Relaxed structures: SiS2

In SiS2, one Si atom in 9 was replaced by Mn or Ni. All runs used one cell of 27 atoms, in which the atoms and the lattice relaxed.

SiS2 (P-3m1), relaxed in r2SCAN+rVV10 (VASP):
{"group": "P-3m1", "cell": {"a": 3.28, "c": 5.877}, "sites": [["S", "2d", "1/3", "2/3", 0.7766], ["Si", "1a", 0, 0, 0]]}

Mn substituting for Si in SiS2 (P-3m1), 1 in 9, spin-polarized, relaxed in r2SCAN+rVV10 (VASP):
{"group": "R-3m", "cell": {"a": 9.859, "c": 17.577}, "sites": [["Mn", "3a", 0, 0, 0], ["S", "18h", 0.1066, 0.5533, 0.7413], ["S", "18h", 0.1109, 0.5555, 0.0744], ["S", "18h", 0.111, 0.2219, 0.7415], ["Si", "6c", 0, 0, 0.3331], ["Si", "18f", 0, 0.3335, 0]]}

Mn substituting for Si in SiS2 (P-3m1), 1 in 9, spin-polarized, relaxed in rev-vdW-DF2 (VASP):
{"group": "R-3m", "cell": {"a": 9.886, "c": 17.378}, "sites": [["Mn", "3a", 0, 0, 0], ["S", "18h", 0.1083, 0.5541, 0.7425], ["S", "18h", 0.1108, 0.5554, 0.0762], ["S", "18h", 0.1109, 0.2219, 0.7432], ["Si", "6c", 0, 0, 0.3334], ["Si", "18f", 0, 0.3334, 0]]}

Ni substituting for Si in SiS2 (P-3m1), 1 in 9, relaxed in r2SCAN+rVV10 (VASP):
{"group": "R-3m", "cell": {"a": 9.822, "c": 17.543}, "sites": [["Ni", "3a", 0, 0, 0], ["S", "18h", 0.1106, 0.2213, 0.0729], ["S", "18h", 0.1106, 0.2213, 0.7419], ["S", "18h", 0.111, 0.2221, 0.4083], ["Si", "6c", 0, 0, 0.3327], ["Si", "18f", 0, 0.3329, 0]]}

Ni substituting for Si in SiS2 (P-3m1), 1 in 9, relaxed in rev-vdW-DF2 (VASP):
{"group": "R-3m", "cell": {"a": 9.856, "c": 17.338}, "sites": [["Ni", "3a", 0, 0, 0], ["S", "18h", 0.1105, 0.2211, 0.7436], ["S", "18h", 0.1105, 0.2211, 0.0744], ["S", "18h", 0.1111, 0.2222, 0.4101], ["Si", "6c", 0, 0, 0.3328], ["Si", "18f", 0, 0.3329, 0]]}
